Relaxed structures: Cu2CdSiTe4

Biaxial strain was applied to Cu2CdSiTe4 in the (100) plane. Positive strain is tensile. The atoms and the rest of the lattice relaxed, so that the only stress is the imposed one.

Cu2CdSiTe4 (I-42m), relaxed in LDA (SIESTA):
{"group": "I-42m", "cell": {"a": 6.078, "c": 11.729}, "sites": [["Cd", "2a", 0, 0, 0], ["Cu", "4d", 0, 0.5, 0.25], ["Si", "2b", 0, 0, 0.5], ["Te", "8i", 0.2325, 0.2325, 0.6355]]}

Cu2CdSiTe4 (I-42m), -1.5% biaxial strain in the (100) plane, relaxed in HSE06 (VASP):
{"group": "I222", "cell": {"a": 6.069, "b": 6.27, "c": 11.725}, "sites": [["Cd", "2a", 0, 0, 0], ["Cu", "4j", 0, 0.5, 0.2519], ["Si", "2c", 0, 0, 0.5], ["Te", "8k", 0.229, 0.227, 0.3668]]}

Cu2CdSiTe4 (I-42m), -1.5% biaxial strain in the (100) plane, relaxed in PBEsol (GPAW):
{"group": "I222", "cell": {"a": 5.992, "b": 6.195, "c": 11.593}, "sites": [["Cd", "2a", 0, 0, 0], ["Cu", "4j", 0, 0.5, 0.2517], ["Si", "2c", 0, 0, 0.5], ["Te", "8k", 0.2325, 0.2307, 0.364]]}

Cu2CdSiTe4 (I-42m), -1.5% biaxial strain in the (100) plane, relaxed in r2SCAN (VASP):
{"group": "I222", "cell": {"a": 6.055, "b": 6.255, "c": 11.684}, "sites": [["Cd", "2a", 0, 0, 0], ["Cu", "4j", 0, 0.5, 0.2515], ["Si", "2c", 0, 0, 0.5], ["Te", "8k", 0.2302, 0.2286, 0.3649]]}

Cu2CdSiTe4 (I-42m), -1.5% biaxial strain in the (100) plane, relaxed in LDA (SIESTA):
{"group": "I222", "cell": {"a": 5.986, "b": 6.19, "c": 11.553}, "sites": [["Cd", "2a", 0, 0, 0], ["Cu", "4j", 0, 0.5, 0.2519], ["Si", "2c", 0, 0, 0.5], ["Te", "8k", 0.2335, 0.2314, 0.3642]]}

Cu2CdSiTe4 (I-42m), -3% biaxial strain in the (100) plane, relaxed in HSE06 (VASP):
{"group": "I222", "cell": {"a": 5.976, "b": 6.374, "c": 11.547}, "sites": [["Cd", "2a", 0, 0, 0], ["Cu", "4j", 0, 0.5, 0.2539], ["Si", "2c", 0, 0, 0.5], ["Te", "8k", 0.2301, 0.226, 0.3662]]}

Cu2CdSiTe4 (I-42m), -3% biaxial strain in the (100) plane, relaxed in PBEsol (GPAW):
{"group": "I222", "cell": {"a": 5.901, "b": 6.306, "c": 11.416}, "sites": [["Cd", "2a", 0, 0, 0], ["Cu", "4j", 0, 0.5, 0.2539], ["Si", "2c", 0, 0, 0.5], ["Te", "8k", 0.2337, 0.2295, 0.3636]]}

Cu2CdSiTe4 (I-42m), -3% biaxial strain in the (100) plane, relaxed in r2SCAN (VASP):
{"group": "I222", "cell": {"a": 5.963, "b": 6.362, "c": 11.506}, "sites": [["Cd", "2a", 0, 0, 0], ["Cu", "4j", 0, 0.5, 0.2538], ["Si", "2c", 0, 0, 0.5], ["Te", "8k", 0.2314, 0.2274, 0.3645]]}

Cu2CdSiTe4 (I-42m), -3% biaxial strain in the (100) plane, relaxed in LDA (SIESTA):
{"group": "I222", "cell": {"a": 5.895, "b": 6.308, "c": 11.377}, "sites": [["Cd", "2a", 0, 0, 0], ["Cu", "4j", 0, 0.5, 0.2544], ["Si", "2c", 0, 0, 0.5], ["Te", "8k", 0.2349, 0.23, 0.3638]]}

Cu2CdSiTe4 (I-42m), -4.5% biaxial strain in the (100) plane, relaxed in HSE06 (VASP):
{"group": "I222", "cell": {"a": 5.884, "b": 6.486, "c": 11.368}, "sites": [["Cd", "2a", 0, 0, 0], ["Cu", "4j", 0, 0.5, 0.2567], ["Si", "2c", 0, 0, 0.5], ["Te", "8k", 0.2316, 0.2247, 0.3657]]}

Cu2CdSiTe4 (I-42m), -4.5% biaxial strain in the (100) plane, relaxed in PBEsol (GPAW):
{"group": "I222", "cell": {"a": 5.81, "b": 6.419, "c": 11.24}, "sites": [["Cd", "2a", 0, 0, 0], ["Cu", "4j", 0, 0.5, 0.2566], ["Si", "2c", 0, 0, 0.5], ["Te", "8k", 0.2351, 0.2281, 0.3632]]}

Cu2CdSiTe4 (I-42m), -4.5% biaxial strain in the (100) plane, relaxed in r2SCAN (VASP):
{"group": "I222", "cell": {"a": 5.87, "b": 6.471, "c": 11.328}, "sites": [["Cd", "2a", 0, 0, 0], ["Cu", "4j", 0, 0.5, 0.2561], ["Si", "2c", 0, 0, 0.5], ["Te", "8k", 0.2326, 0.2263, 0.3641]]}

Cu2CdSiTe4 (I-42m), -4.5% biaxial strain in the (100) plane, relaxed in LDA (SIESTA):
{"group": "I222", "cell": {"a": 5.804, "b": 6.424, "c": 11.201}, "sites": [["Cd", "2a", 0, 0, 0], ["Cu", "4j", 0, 0.5, 0.2578], ["Si", "2c", 0, 0, 0.5], ["Te", "8k", 0.2366, 0.2282, 0.3633]]}

Cu2CdSiTe4 (I-42m), -4.5% biaxial strain in the (100) plane, other dimensions held, relaxed in HSE06 (VASP):
{"group": "I222", "cell": {"a": 5.884, "b": 6.161, "c": 11.368}, "sites": [["Cd", "2a", 0, 0, 0], ["Cu", "4j", 0, 0.5, 0.2538], ["Si", "2c", 0, 0, 0.5], ["Te", "8k", 0.2314, 0.2274, 0.3656]]}

Cu2CdSiTe4 (I-42m), -4.5% biaxial strain in the (100) plane, other dimensions held, relaxed in PBEsol (GPAW):
{"group": "I222", "cell": {"a": 5.81, "b": 6.084, "c": 11.24}, "sites": [["Cd", "2a", 0, 0, 0], ["Cu", "4j", 0, 0.5, 0.2537], ["Si", "2c", 0, 0, 0.5], ["Te", "8k", 0.2347, 0.2306, 0.3635]]}

Cu2CdSiTe4 (I-42m), -4.5% biaxial strain in the (100) plane, other dimensions held, relaxed in r2SCAN (VASP):
{"group": "I222", "cell": {"a": 5.87, "b": 6.147, "c": 11.328}, "sites": [["Cd", "2a", 0, 0, 0], ["Cu", "4j", 0, 0.5, 0.2536], ["Si", "2c", 0, 0, 0.5], ["Te", "8k", 0.2324, 0.2286, 0.3642]]}

Cu2CdSiTe4 (I-42m), -4.5% biaxial strain in the (100) plane, other dimensions held, relaxed in LDA (SIESTA):
{"group": "I222", "cell": {"a": 5.804, "b": 6.078, "c": 11.201}, "sites": [["Cd", "2a", 0, 0, 0], ["Cu", "4j", 0, 0.5, 0.2545], ["Si", "2c", 0, 0, 0.5], ["Te", "8k", 0.2357, 0.2306, 0.3638]]}
